Relaxed structures: Ba3NiSb2O9

In Ba3NiSb2O9, one Sb atom in 4 was replaced by Sn, Hf or Bi. All runs used one cell of 30 atoms, in which the atoms and the lattice relaxed.

Ba3NiSb2O9 (P-3m1), spin-polarized, relaxed in PBE0-1/3:
{"group": "P-3m1", "cell": {"a": 5.725, "c": 7.054}, "sites": [["Ba", "1a", 0, 0, 0], ["Ba", "2d", "1/3", "2/3", 0.3457], ["Ni", "1b", 0, 0, 0.5], ["O", "3e", 0, 0.5, 0], ["O", "6i", 0.1708, 0.3417, 0.6779], ["Sb", "2d", "1/3", "2/3", 0.8284]]}

Ba3NiSb2O9 (P-3m1), spin-polarized, relaxed in HSE06:
{"group": "P-3m1", "cell": {"a": 5.748, "c": 7.078}, "sites": [["Ba", "1a", 0, 0, 0], ["Ba", "2d", "1/3", "2/3", 0.3454], ["Ni", "1b", 0, 0, 0.5], ["O", "3e", 0, 0.5, 0], ["O", "6i", 0.1706, 0.3412, 0.6773], ["Sb", "2d", "1/3", "2/3", 0.8278]]}

Sn substituting for Sb in Ba3NiSb2O9 (P-3m1), 1 in 4, spin-polarized, relaxed in r2SCAN:
30
Lattice="5.7459 0 0 -2.8729 4.9761 0 0 0 14.1599" pbc="T T T"
Ba 0 0 0
O 2.873 0.003 0.016
O 1.439 2.487 0.016
O 4.307 2.487 0.016
Sb 2.873 1.659 1.234
O 1.453 0.839 2.309
O 4.293 0.839 2.309
O 2.873 3.298 2.309
Ba 0 3.317 2.454
Ni 0 0 3.578
O 0 1.641 4.684
Ba 2.873 1.659 4.664
O -1.452 4.156 4.684
O 1.452 4.156 4.684
Sn 0 3.317 5.873
Ba 0 0 7.088
O 2.873 0.032 7.089
O 1.464 2.472 7.089
O 4.282 2.472 7.089
Sb 2.873 1.659 8.296
O 1.464 0.845 9.396
O 4.282 0.845 9.396
O 2.873 3.286 9.396
Ba 0 3.317 9.505
Ni 0 0 10.612
Ba 2.873 1.659 11.708
O 0 1.687 11.881
O -1.412 4.133 11.881
O 1.412 4.133 11.881
Sb 0 3.317 12.942

Sn substituting for Sb in Ba3NiSb2O9 (P-3m1), 1 in 4, spin-polarized, relaxed in PBEsol:
30
Lattice="5.7192 0 0 -2.8596 4.953 0 0 0 14.0802" pbc="T T T"
Ba 0 0 0.003
O 2.86 0.003 0.015
O 1.432 2.475 0.015
O 4.287 2.475 0.015
Sb 2.86 1.651 1.243
O 1.428 0.824 2.317
O 4.291 0.824 2.317
O 2.86 3.304 2.317
Ba 0 3.302 2.447
Ni 0 0 3.555
O 0 1.616 4.645
Ba 2.86 1.651 4.641
O -1.46 4.145 4.645
O 1.46 4.145 4.645
Sn 0 3.302 5.818
Ba 0 0 7.03
O 2.86 0.027 7.05
O 1.453 2.463 7.05
O 4.266 2.463 7.05
Sb 2.86 1.651 8.257
O 1.444 0.833 9.362
O 4.276 0.833 9.362
Ba 0 3.302 9.443
O 2.86 3.286 9.362
Ni 0 0 10.552
Ba 2.86 1.651 11.643
O 0 1.662 11.794
O -1.421 4.122 11.794
O 1.421 4.122 11.794
Sb 0 3.302 12.858

Hf substituting for Sb in Ba3NiSb2O9 (P-3m1), 1 in 4, spin-polarized, relaxed in r2SCAN:
30
Lattice="5.7641 0 0 -2.8821 4.9919 0 0 0 14.1832" pbc="T T T"
Ba 0 0 0.003
O -1.44 2.497 -0.001
O 1.44 2.497 -0.001
O 0 4.99 -0.001
Sb 2.882 1.664 1.223
O 1.464 0.845 2.289
O 4.3 0.845 2.289
O 2.882 3.302 2.289
Ba 0 3.328 2.422
Ni 0 0 3.642
O 0 1.645 4.713
Ba 2.882 1.664 4.657
O -1.457 4.169 4.713
O 1.457 4.169 4.713
Hf 0 3.328 5.865
Ba 0 0 7.136
O 2.882 0.043 7.118
O 1.478 2.474 7.118
O 4.286 2.474 7.118
Sb 2.882 1.664 8.308
O 1.466 0.846 9.424
O 4.298 0.846 9.424
O 2.882 3.299 9.424
Ba 0 3.328 9.524
Ni 0 0 10.628
Ba 2.882 1.664 11.728
O 0 1.694 11.888
O -1.415 4.145 11.888
O 1.415 4.145 11.888
Sb 0 3.328 12.953

Hf substituting for Sb in Ba3NiSb2O9 (P-3m1), 1 in 4, spin-polarized, relaxed in PBEsol (doubtful):
30
Lattice="5.7229 0 0 -2.8614 4.9561 0 0 0 14.0873" pbc="T T T"
Ba 0 0 -0.001
O -1.43 2.478 0.018
O 1.43 2.478 0.018
O 0 4.956 0.018
Sb 2.861 1.652 1.242
O 1.431 0.826 2.325
O 4.292 0.826 2.325
O 2.861 3.304 2.325
Ba 0 3.304 2.422
Ni 0 0 3.569
Ba 2.861 1.652 4.632
O 0 1.614 4.655
O -1.463 4.149 4.655
O 1.463 4.149 4.655
Hf 0 3.304 5.797
Ba 0 0 7.066
O 2.861 0.032 7.052
O 1.458 2.462 7.052
O 4.265 2.462 7.052
Sb 2.861 1.652 8.25
O 1.443 0.833 9.365
O 4.28 0.833 9.365
Ba 0 3.304 9.45
O 2.861 3.29 9.365
Ni 0 0 10.557
Ba 2.861 1.652 11.639
O 0 1.662 11.802
O -1.422 4.125 11.802
O 1.422 4.125 11.802
Sb 0 3.304 12.861

Bi substituting for Sb in Ba3NiSb2O9 (P-3m1), 1 in 4, spin-polarized, relaxed in r2SCAN:
30
Lattice="5.7911 0 0 -2.8956 5.0152 0 0 0 14.3024" pbc="T T T"
O 2.896 0.002 0.018
O 1.449 2.507 0.018
O 4.342 2.507 0.018
Sb 2.896 1.672 1.228
O 1.469 0.848 2.3
O 4.322 0.848 2.3
O 2.896 3.319 2.3
Ba 0 3.343 2.416
Ni 0 0 3.556
O 0 1.527 4.596
O -1.573 4.252 4.596
O 1.573 4.252 4.596
Ba 2.896 1.672 4.668
Bi 0 3.343 5.909
O 2.896 0.077 7.224
O 1.515 2.469 7.224
O 4.276 2.469 7.224
Ba 0 0 7.257
Sb 2.896 1.672 8.456
O 1.472 0.85 9.538
O 4.319 0.85 9.538
O 2.896 3.315 9.538
Ba 0 3.343 9.646
Ni 0 0 10.765
Ba 2.896 1.672 11.855
O 0 1.708 12.027
O -1.416 4.161 12.027
O 1.416 4.161 12.027
Sb 0 3.343 13.08
Ba 0 0 14.291

Bi substituting for Sb in Ba3NiSb2O9 (P-3m1), 1 in 4, spin-polarized, relaxed in PBEsol:
30
Lattice="5.7617 0 0 -2.8809 4.9898 0 0 0 14.241" pbc="T T T"
O 2.881 0.001 0.011
O 1.442 2.494 0.011
O 4.32 2.494 0.011
Sb 2.881 1.663 1.229
O 1.448 0.836 2.301
O 4.314 0.836 2.301
O 2.881 3.318 2.301
Ba 0 3.327 2.406
Ni 0 0 3.529
O 0 1.529 4.574
Ba 2.881 1.663 4.648
O -1.557 4.225 4.574
O 1.557 4.225 4.574
Bi 0 3.327 5.867
Ba 0 0 7.234
O 2.881 0.069 7.201
O 1.5 2.461 7.201
O 4.262 2.461 7.201
Sb 2.881 1.663 8.43
O 1.448 0.836 9.516
O 4.314 0.836 9.516
O 2.881 3.318 9.516
Ba 0 3.327 9.598
Ni 0 0 10.725
Ba 2.881 1.663 11.802
O 0 1.681 11.954
O -1.425 4.149 11.954
O 1.425 4.149 11.954
Sb 0 3.327 13.01
Ba 0 0 14.227

Bi substituting for Sb in Ba3NiSb2O9 (P-3m1), 1 in 4, spin-polarized, relaxed in PBE0-1/3:
30
Lattice="5.7665 0 0 -2.8833 4.994 0 0 0 14.3551" pbc="T T T"
Sb 2.883 1.665 1.195
O 1.479 0.854 2.25
O 4.288 0.854 2.25
O 2.883 3.287 2.25
Ba 0 3.329 2.405
Ni 0 0 3.504
O 0 1.518 4.612
Ba 2.883 1.665 4.639
O -1.568 4.235 4.612
O 1.568 4.235 4.612
Bi 0 3.329 6.017
O 2.883 0.084 7.288
O 1.514 2.455 7.288
O 4.252 2.455 7.288
Ba 0 0 7.352
Sb 2.883 1.665 8.511
O 1.473 0.851 9.583
O 4.293 0.851 9.583
O 2.883 3.293 9.583
Ba 0 3.329 9.726
Ni 0 0 10.827
Ba 2.883 1.665 11.903
O 0 1.713 12.082
O -1.4 4.138 12.082
O 1.4 4.138 12.082
Sb 0 3.329 13.135
Ba 0 0 14.332
O -1.441 2.497 14.35
O 1.441 2.497 14.35
O 0 4.993 14.35

Bi substituting for Sb in Ba3NiSb2O9 (P-3m1), 1 in 4, spin-polarized, relaxed in HSE06:
30
Lattice="5.7807 0 0 -2.8903 5.0062 0 0 0 14.2942" pbc="T T T"
O 2.89 0.001 0.018
O 1.446 2.503 0.018
O 4.335 2.503 0.018
Sb 2.89 1.669 1.223
O 1.471 0.849 2.288
O 4.31 0.849 2.288
O 2.89 3.308 2.288
Ba 0 3.337 2.416
Ni 0 0 3.559
O 0 1.503 4.58
Ba 2.89 1.669 4.65
O -1.589 4.255 4.58
O 1.589 4.255 4.58
Bi 0 3.337 5.921
O 2.89 0.078 7.22
O 1.513 2.464 7.22
O 4.268 2.464 7.22
Ba 0 0 7.274
Sb 2.89 1.669 8.448
O 1.476 0.852 9.529
O 4.305 0.852 9.529
O 2.89 3.302 9.529
Ba 0 3.337 9.653
Ni 0 0 10.764
Ba 2.89 1.669 11.846
O 0 1.713 12.031
O -1.407 4.15 12.031
O 1.407 4.15 12.031
Sb 0 3.337 13.082
Ba 0 0 14.287
